Relaxed structures: CoCuGe2

Biaxial strain was applied to CoCuGe2 in the (100) plane. Positive strain is tensile. Indices refer to the conventional cell of the ordered crystal (Pmn21). The atoms and the rest of the lattice relaxed, so that the only stress is the imposed one.

CoCuGe2 (Pmn21), -1% biaxial strain in the (100) plane, relaxed in PBEsol:
{"group": "Pmn2_1", "cell": {"a": 3.523, "b": 5.283, "c": 5.75}, "sites": [["Co", "2a", 0, 0.7528, 0.8116], ["Cu", "2a", 0, 0.2665, 0.6851], ["Ge", "2a", 0, 0.4269, 0.0934], ["Ge", "2a", 0, 0.945, 0.4099]]}

CoCuGe2 (Pmn21), -0.5% biaxial strain in the (100) plane, relaxed in PBEsol:
{"group": "Pmn2_1", "cell": {"a": 3.5, "b": 5.31, "c": 5.779}, "sites": [["Co", "2a", 0, 0.752, 0.8116], ["Cu", "2a", 0, 0.2662, 0.6854], ["Ge", "2a", 0, 0.4269, 0.0916], ["Ge", "2a", 0, 0.9459, 0.4115]]}

CoCuGe2 (Pmn21), +0.5% biaxial strain in the (100) plane, relaxed in PBEsol:
{"group": "Pmn2_1", "cell": {"a": 3.454, "b": 5.363, "c": 5.837}, "sites": [["Co", "2a", 0, 0.7505, 0.8115], ["Cu", "2a", 0, 0.2656, 0.6859], ["Ge", "2a", 0, 0.4269, 0.0882], ["Ge", "2a", 0, 0.9477, 0.4144]]}

CoCuGe2 (Pmn21), +1% biaxial strain in the (100) plane, relaxed in PBEsol:
{"group": "Pmn2_1", "cell": {"a": 3.43, "b": 5.39, "c": 5.866}, "sites": [["Co", "2a", 0, 0.7496, 0.8116], ["Cu", "2a", 0, 0.2655, 0.6861], ["Ge", "2a", 0, 0.4268, 0.0865], ["Ge", "2a", 0, 0.9486, 0.4158]]}

CoCuGe2 (Pmn21), +1% biaxial strain in the (100) plane, other dimensions held, relaxed in PBEsol:
{"group": "Pmn2_1", "cell": {"a": 3.476, "b": 5.39, "c": 5.866}, "sites": [["Co", "2a", 0, 0.7496, 0.8107], ["Cu", "2a", 0, 0.2654, 0.6868], ["Ge", "2a", 0, 0.4276, 0.0883], ["Ge", "2a", 0, 0.9492, 0.4142]]}
